Relaxed structures: CSe2

Shear strain was applied to CSe2 between [110] and [001]. The strain is the decrease of the right angle between them, in hundredths of a radian. Only the atoms relaxed in the strained cells.

CSe2 (P42/mnm), relaxed in PBEsol+D3 (SIESTA) (doubtful: it relaxed to a cell whose proportions differ from the given one's by over 8%):
{"group": "P4_2/mnm", "cell": {"a": 5.44, "c": 5.633}, "sites": [["C", "2a", 0, 0, 0], ["Se", "4f", 0.2241, 0.2241, 0]]}

CSe2 (P42/mnm), +0.75% shear strain between [110] and [001], relaxed in HSE06+D3 (VASP):
{"group": "C2/m", "cell": {"a": 8.208, "b": 8.208, "c": 6.352, "beta": 90.43}, "sites": [["C", "2a", 0, 0, 0], ["C", "2d", 0, 0.5, 0.5], ["Se", "4h", 0, 0.2946, 0.5], ["Se", "4i", 0.2054, 0, 0.9983]]}

CSe2 (P42/mnm), +0.75% shear strain between [110] and [001], relaxed in rVV10 (our DFT code):
{"group": "C2/m", "cell": {"a": 7.803, "b": 7.803, "c": 5.793, "beta": 90.43}, "sites": [["C", "2a", 0, 0, 0], ["C", "2d", 0, 0.5, 0.5], ["Se", "4h", 0, 0.2806, 0.5], ["Se", "4i", 0.2194, 0, 0.9974]]}

CSe2 (P42/mnm), +0.75% shear strain between [110] and [001], relaxed in r2SCAN+D3(BJ) (our DFT code):
{"group": "C2/m", "cell": {"a": 7.949, "b": 7.949, "c": 5.839, "beta": 90.43}, "sites": [["C", "2a", 0, 0, 0], ["C", "2d", 0, 0.5, 0.5], ["Se", "4h", 0, 0.2874, 0.5], ["Se", "4i", 0.2125, 0, 0.9981]]}

CSe2 (P42/mnm), +0.75% shear strain between [110] and [001], relaxed in PBEsol+D3 (SIESTA):
{"group": "C2/m", "cell": {"a": 7.665, "b": 7.665, "c": 5.661, "beta": 90.43}, "sites": [["C", "2a", 0, 0, 0], ["C", "2d", 0, 0.5, 0.5], ["Se", "4h", 0, 0.275, 0.5], ["Se", "4i", 0.2249, 0, 0.9987]]}

CSe2 (P42/mnm), +1.5% shear strain between [110] and [001], relaxed in HSE06+D3 (VASP):
{"group": "C2/m", "cell": {"a": 8.208, "b": 8.208, "c": 6.352, "beta": 90.86}, "sites": [["C", "2a", 0, 0, 0], ["C", "2d", 0, 0.5, 0.5], ["Se", "4h", 0, 0.2946, 0.5], ["Se", "4i", 0.2054, 0, 0.995]]}

CSe2 (P42/mnm), +1.5% shear strain between [110] and [001], relaxed in rVV10 (our DFT code):
{"group": "C2/m", "cell": {"a": 7.803, "b": 7.803, "c": 5.793, "beta": 90.86}, "sites": [["C", "2a", 0, 0, 0], ["C", "2d", 0, 0.5, 0.5], ["Se", "4h", 0, 0.2806, 0.5], ["Se", "4i", 0.2193, 0, 0.9949]]}

CSe2 (P42/mnm), +1.5% shear strain between [110] and [001], relaxed in r2SCAN+D3(BJ) (our DFT code):
{"group": "C2/m", "cell": {"a": 7.949, "b": 7.949, "c": 5.84, "beta": 90.86}, "sites": [["C", "2a", 0, 0, 0], ["C", "2d", 0, 0.5, 0.5], ["Se", "4h", 0, 0.2874, 0.5], ["Se", "4i", 0.2125, 0, 0.9963]]}

CSe2 (P42/mnm), +1.5% shear strain between [110] and [001], relaxed in PBEsol+D3 (SIESTA):
{"group": "C2/m", "cell": {"a": 7.666, "b": 7.665, "c": 5.661, "beta": 90.86}, "sites": [["C", "2a", 0, 0, 0], ["C", "2d", 0, 0.5, 0.5], ["Se", "4h", 0, 0.2751, 0.5], ["Se", "4i", 0.2249, 0, 0.9967]]}

CSe2 (P42/mnm), +2.25% shear strain between [110] and [001], relaxed in HSE06+D3 (VASP):
{"group": "C2/m", "cell": {"a": 8.208, "b": 8.208, "c": 6.352, "beta": 91.29}, "sites": [["C", "2a", 0, 0, 0], ["C", "2d", 0, 0.5, 0.5], ["Se", "4h", 0, 0.2946, 0.5], ["Se", "4i", 0.2052, 0, 0.9932]]}

CSe2 (P42/mnm), +2.25% shear strain between [110] and [001], relaxed in rVV10 (our DFT code):
{"group": "C2/m", "cell": {"a": 7.803, "b": 7.803, "c": 5.793, "beta": 91.29}, "sites": [["C", "2a", 0, 0, 0], ["C", "2d", 0, 0.5, 0.5], ["Se", "4h", 0, 0.2806, 0.5], ["Se", "4i", 0.2192, 0, 0.9925]]}

CSe2 (P42/mnm), +2.25% shear strain between [110] and [001], relaxed in r2SCAN+D3(BJ) (our DFT code):
{"group": "C2/m", "cell": {"a": 7.95, "b": 7.949, "c": 5.84, "beta": 91.29}, "sites": [["C", "2a", 0, 0, 0], ["C", "2d", 0, 0.5, 0.5], ["Se", "4h", 0, 0.2874, 0.5], ["Se", "4i", 0.2124, 0, 0.9942]]}

CSe2 (P42/mnm), +2.25% shear strain between [110] and [001], relaxed in PBEsol+D3 (SIESTA):
{"group": "C2/m", "cell": {"a": 7.666, "b": 7.665, "c": 5.661, "beta": 91.29}, "sites": [["C", "2a", 0, 0, 0], ["C", "2d", 0, 0.5, 0.5], ["Se", "4h", 0, 0.2751, 0.5], ["Se", "4i", 0.2248, 0, 0.9952]]}
